Relaxed structures: VNbAs2Cl2

Biaxial strain was applied to VNbAs2Cl2 in the (010) plane. Positive strain is tensile. Indices refer to the conventional cell of the ordered crystal (P2/m). The atoms and the rest of the lattice relaxed, so that the only stress is the imposed one.

VNbAs2Cl2 (P2/m), +1% biaxial strain in the (010) plane, spin-polarized, relaxed in PBEsol:
{"group": "P2/m", "cell": {"a": 5.968, "b": 3.247, "c": 6.545, "beta": 114.37}, "sites": [["As", "2m", 0.4456, 0, 0.2826], ["Cl", "2n", 0.0505, 0.5, 0.756], ["Nb", "1e", 0.5, 0.5, 0], ["V", "1a", 0, 0, 0]]}

VNbAs2Cl2 (P2/m), +2% biaxial strain in the (010) plane, spin-polarized, relaxed in PBEsol:
{"group": "P2/m", "cell": {"a": 6.027, "b": 3.229, "c": 6.609, "beta": 114.37}, "sites": [["As", "2m", 0.4431, 0, 0.2803], ["Cl", "2n", 0.0535, 0.5, 0.758], ["Nb", "1e", 0.5, 0.5, 0], ["V", "1a", 0, 0, 0]]}

VNbAs2Cl2 (P2/m), +3% biaxial strain in the (010) plane, spin-polarized, relaxed in PBEsol:
{"group": "P2/m", "cell": {"a": 6.086, "b": 3.212, "c": 6.674, "beta": 114.37}, "sites": [["As", "2m", 0.4406, 0, 0.2778], ["Cl", "2n", 0.0565, 0.5, 0.7601], ["Nb", "1e", 0.5, 0.5, 0], ["V", "1a", 0, 0, 0]]}

VNbAs2Cl2 (P2/m), +3% biaxial strain in the (010) plane, other dimensions held, spin-polarized, relaxed in PBEsol:
{"group": "P2/m", "cell": {"a": 6.086, "b": 3.27, "c": 6.674, "beta": 114.37}, "sites": [["As", "2m", 0.4422, 0, 0.2761], ["Cl", "2n", 0.0554, 0.5, 0.7621], ["Nb", "1e", 0.5, 0.5, 0], ["V", "1a", 0, 0, 0]]}
